Relaxed structures: MoP

Films of MoP with (10-10) faces were cut to different thicknesses. Each has the bulk's composition, and bare surfaces. The in-plane lattice was held at the bulk's, and all atoms relaxed.

The (10-10) surface of MoP (P63/mmc), 5.5 Å film, relaxed in PBEsol (VASP):
8
Lattice="3.1954 0 0 0 6.402 0 0 0 17.612" pbc="T T F"
P 0 1.6 6.463
Mo 1.598 0.081 7.582
Mo 1.598 3.12 7.582
P 0 4.801 8.211
P 1.598 1.6 9.401
Mo 0 3.282 10.03
Mo 0 6.321 10.03
P 1.598 4.801 11.149

The (10-10) surface of MoP (P63/mmc), 8.3 Å film, relaxed in PBEsol (VASP):
12
Lattice="3.1954 0 0 0 6.402 0 0 0 20.3792" pbc="T T F"
P 0 1.6 6.468
Mo 1.598 0.055 7.568
Mo 1.598 3.146 7.568
P 0 4.801 8.272
P 1.598 1.6 9.279
Mo 0 0 10.19
Mo 0 3.201 10.19
P 1.598 4.801 11.1
P 0 1.6 12.107
Mo 1.598 3.256 12.811
Mo 1.598 6.347 12.811
P 0 4.801 13.911

The (10-10) surface of MoP (P63/mmc), 11.1 Å film, relaxed in PBEsol (VASP):
16
Lattice="3.1954 0 0 0 6.402 0 0 0 23.1464" pbc="T T F"
P 0 1.6 6.463
Mo 1.598 0.054 7.584
Mo 1.598 3.147 7.584
P 0 4.801 8.244
P 1.598 1.6 9.283
Mo 0 3.216 10.181
Mo 0 6.387 10.181
P 1.598 4.801 11.128
P 0 1.6 12.018
Mo 1.598 0.015 12.965
Mo 1.598 3.186 12.965
P 0 4.801 13.863
P 1.598 1.6 14.903
Mo 0 3.255 15.562
Mo 0 6.348 15.562
P 1.598 4.801 16.684
